Crystal record: MgGeZn2O4 (Pmm2)

This crystal was built from MgSnZn2O4 (Pmm2; itself made from SnO by substitution) by replacing Sn by Ge.

How was it computed?
We optimised the atoms and lattice with plane-wave rVV10 in our DFT code, keeping the symmetry. We then ran the hybrid HSE06 (VASP) and r2SCAN-L (VASP) on the result. For comparison we relaxed it with r2SCAN+rVV10 (our DFT code).

Computing times, on virtual CPUs of a shared AMD EPYC server
Method | k-points | One run
rVV10 (our DFT code) | 8×4×6 | 40 s on 1 CPU
r2SCAN+rVV10 (our DFT code) | 8×4×6 | 40 s on 1 CPU
r2SCAN-L (VASP) | 8×4×6 | not given
B1WC (VASP) | 5×2×3 | not given
HSE06 (VASP) | 5×2×3 | not given
HSE06+BSE (VASP) | 8×4×6 | not given
One run is the wall time to compute the 8-atom cell from scratch, at fixed geometry with those k-points, plus any analysis of its bands, orbitals and charges, which differs between methods. The time of a method with +BSE in its name includes its semilocal bands and screening, but not the run whose gap it borrows.

r2SCAN-L is an orbital-free form of r2SCAN, which takes the density's Laplacian in place of the kinetic energy density. r2SCAN-L typically makes a semiconductor's gap 0.8 eV too narrow. The geometry comes from the rVV10 functional, which tends to make lattice constants too large, by up to about 3%.

What does the calculation predict?
Property | rVV10 | HSE06 | r2SCAN+rVV10 | r2SCAN-L
Band gap (eV) | 1.59 | 2.64 | 1.94 | 1.81
Formation energy (eV/atom) | −1.713 | n/a | −1.741 | n/a
Volume per atom (Å³) | 13.90 | n/a | 13.14 | n/a
Harmonic-mean electron mass (m_e) | 0.655 | n/a | 0.581 | 0.644
Harmonic-mean hole mass (m_e) | 1.57 | n/a | n/a | 1.65
Highest TO phonon at Γ (cm⁻¹) | 582 | n/a | 640 | n/a

In rVV10 the gap is indirect; the valence edge is mainly O p and Ge s. Excitons were added by the Bethe-Salpeter equation (HSE06+BSE, in VASP), on r2SCAN bands moved rigidly to the gap of HSE06. The equation's k-mesh and limited bands can put its refractive index 5% off, or 10% near the absorption edge. HSE06's gap is often 1 to 3 eV too narrow in a wide-gap crystal, and about 1 eV in a thin film, which puts the excitons too low by as much, and an index up to 15% too high. In HSE06+BSE, the mean refractive index at 589 nm is 2.44.

What is known of its stability?
At 0 K, rVV10 finds almost no stiffness against one strain.

Where are the atoms?
The crystal is orthorhombic (Pmm2). Its primitive cell in extended XYZ format, in Å:
8
Lattice="3.3596 0 0 0 7.0846 0 0 0 4.6728" pbc="T T T"
O 1.68 0 2.728
O 0 5.578 0.402
O 1.68 3.542 4.483
O 0 1.506 0.402
Mg 0 0 1.661
Zn 1.68 5.536 3.99
Zn 1.68 1.549 3.99
Ge 0 3.542 1.037

Mg has 4 O at 1.96 to 1.99 Å; Zn has 4 O at 2.00 to 2.05 Å; Ge has 4 O at 2.08 to 2.13 Å.